Relaxed structures: Fe2Ir9Ni

One point defect at a time was put into Fe2Ir9Ni: Ni-on-Fe antisite; Ni vacancy. The perfect cell has 48 atoms. Its lattice was held, and the atoms relaxed.

Fe2Ir9Ni (P4/mmm), relaxed in r2SCAN:
{"group": "P4/mmm", "cell": {"a": 3.759, "c": 11.311}, "sites": [["Fe", "2g", 0, 0, 0.3295], ["Ir", "1c", 0.5, 0.5, 0], ["Ir", "2e", 0, 0.5, 0.5], ["Ir", "2h", 0.5, 0.5, 0.3347], ["Ir", "4i", 0, 0.5, 0.1698], ["Ni", "1a", 0, 0, 0]]}

Fe2Ir9Ni (P4/mmm), relaxed in r2SCAN+rVV10:
{"group": "P4/mmm", "cell": {"a": 3.748, "c": 11.276}, "sites": [["Fe", "2g", 0, 0, 0.3296], ["Ir", "1c", 0.5, 0.5, 0], ["Ir", "2e", 0, 0.5, 0.5], ["Ir", "2h", 0.5, 0.5, 0.3346], ["Ir", "4i", 0, 0.5, 0.1698], ["Ni", "1a", 0, 0, 0]]}

A neutral Ni-on-Fe antisite in Fe2Ir9Ni (P4/mmm), 48-atom cell, spin-polarized, relaxed in r2SCAN:
{"group": "I4mm", "cell": {"a": 7.517, "c": 22.622}, "sites": [["Fe", "2a", 0, 0, 0.3344], ["Fe", "2a", 0, 0, 0.666], ["Fe", "2a", 0, 0, 0.8343], ["Fe", "4b", 0, 0.5, 0.1659], ["Fe", "4b", 0, 0.5, 0.3337], ["Ir", "8c", 0.2493, 0.2493, 0.1664], ["Ir", "8c", 0.2498, 0.2498, 0.8335], ["Ir", "8c", 0.2498, 0.2498, 0], ["Ir", "8d", 0, 0.2494, 0.0829], ["Ir", "8d", 0, 0.2494, 0.25], ["Ir", "8d", 0, 0.2496, 0.5829], ["Ir", "8d", 0, 0.2499, 0.7498], ["Ir", "8d", 0, 0.25, 0.4173], ["Ir", "8d", 0, 0.2505, 0.9171], ["Ni", "2a", 0, 0, 0.0001], ["Ni", "2a", 0, 0, 0.1651], ["Ni", "2a", 0, 0, 0.4999], ["Ni", "4b", 0, 0.5, 0.0008]]}

A neutral Ni-on-Fe antisite in Fe2Ir9Ni (P4/mmm), 48-atom cell, spin-polarized, relaxed in PBEsol (doubtful):
{"group": "I4mm", "cell": {"a": 7.491, "c": 22.531}, "sites": [["Fe", "2a", 0, 0, 0.3351], ["Fe", "2a", 0, 0, 0.6651], ["Fe", "2a", 0, 0, 0.8346], ["Fe", "4b", 0, 0.5, 0.1651], ["Fe", "4b", 0, 0.5, 0.3339], ["Ir", "8c", 0.2485, 0.2485, 0.6671], ["Ir", "8c", 0.2498, 0.2498, 0.833], ["Ir", "8c", 0.2499, 0.2499, 0.4999], ["Ir", "8d", 0, 0.2503, 0.5843], ["Ir", "8d", 0, 0.2504, 0.4155], ["Ir", "8d", 0, 0.2512, 0.9157], ["Ir", "8d", 0, 0.2513, 0.0841], ["Ir", "8d", 0, 0.2514, 0.7503], ["Ir", "8d", 0, 0.2516, 0.2502], ["Ni", "2a", 0, 0, 0.1663], ["Ni", "2a", 0, 0, 0.4999], ["Ni", "2a", 0, 0, 0.9998], ["Ni", "4b", 0, 0.5, 0.0005]]}

A neutral Ni-on-Fe antisite in Fe2Ir9Ni (P4/mmm), 48-atom cell, spin-polarized, relaxed in r2SCAN+rVV10:
{"group": "I4mm", "cell": {"a": 7.496, "c": 22.553}, "sites": [["Fe", "2a", 0, 0, 0.3344], ["Fe", "2a", 0, 0, 0.6659], ["Fe", "2a", 0, 0, 0.8344], ["Fe", "4b", 0, 0.5, 0.1658], ["Fe", "4b", 0, 0.5, 0.3337], ["Ir", "8c", 0.2492, 0.2492, 0.1665], ["Ir", "8c", 0.2498, 0.2498, 0.8335], ["Ir", "8c", 0.2499, 0.2499, 0], ["Ir", "8d", 0, 0.2494, 0.0829], ["Ir", "8d", 0, 0.2495, 0.25], ["Ir", "8d", 0, 0.2497, 0.583], ["Ir", "8d", 0, 0.2499, 0.7498], ["Ir", "8d", 0, 0.2501, 0.4173], ["Ir", "8d", 0, 0.2505, 0.9171], ["Ni", "2a", 0, 0, 0], ["Ni", "2a", 0, 0, 0.1651], ["Ni", "2a", 0, 0, 0.4999], ["Ni", "4b", 0, 0.5, 0.0008]]}

A neutral Ni vacancy in Fe2Ir9Ni (P4/mmm), 48-atom cell, spin-polarized, relaxed in r2SCAN:
{"group": "I4/mmm", "cell": {"a": 7.517, "c": 22.622}, "sites": [["Fe", "4e", 0, 0, 0.1641], ["Fe", "4e", 0, 0, 0.3347], ["Fe", "8g", 0, 0.5, 0.165], ["Ir", "8h", 0.2485, 0.2485, 0], ["Ir", "16m", 0.2497, 0.2497, 0.1663], ["Ir", "16n", 0, 0.2478, 0.0817], ["Ir", "16n", 0, 0.2494, 0.417], ["Ir", "16n", 0, 0.2499, 0.25], ["Ni", "2b", 0, 0, 0.5], ["Ni", "4c", 0, 0.5, 0]]}

A neutral Ni vacancy in Fe2Ir9Ni (P4/mmm), 48-atom cell, spin-polarized, relaxed in PBEsol (doubtful):
{"group": "I4/mmm", "cell": {"a": 7.491, "c": 22.531}, "sites": [["Fe", "4e", 0, 0, 0.1642], ["Fe", "4e", 0, 0, 0.3352], ["Fe", "8g", 0, 0.5, 0.1651], ["Ir", "8h", 0.2498, 0.2498, 0], ["Ir", "16m", 0.2495, 0.2495, 0.1669], ["Ir", "16n", 0, 0.2479, 0.083], ["Ir", "16n", 0, 0.2502, 0.4155], ["Ir", "16n", 0, 0.2504, 0.25], ["Ni", "2b", 0, 0, 0.5], ["Ni", "4c", 0, 0.5, 0]]}

A neutral Ni vacancy in Fe2Ir9Ni (P4/mmm), 48-atom cell, spin-polarized, relaxed in r2SCAN+rVV10:
{"group": "I4/mmm", "cell": {"a": 7.496, "c": 22.553}, "sites": [["Fe", "4e", 0, 0, 0.1641], ["Fe", "4e", 0, 0, 0.3347], ["Fe", "8g", 0, 0.5, 0.165], ["Ir", "8h", 0.2485, 0.2485, 0], ["Ir", "16m", 0.2497, 0.2497, 0.1663], ["Ir", "16n", 0, 0.2478, 0.0817], ["Ir", "16n", 0, 0.2494, 0.417], ["Ir", "16n", 0, 0.25, 0.25], ["Ni", "2b", 0, 0, 0.5], ["Ni", "4c", 0, 0.5, 0]]}
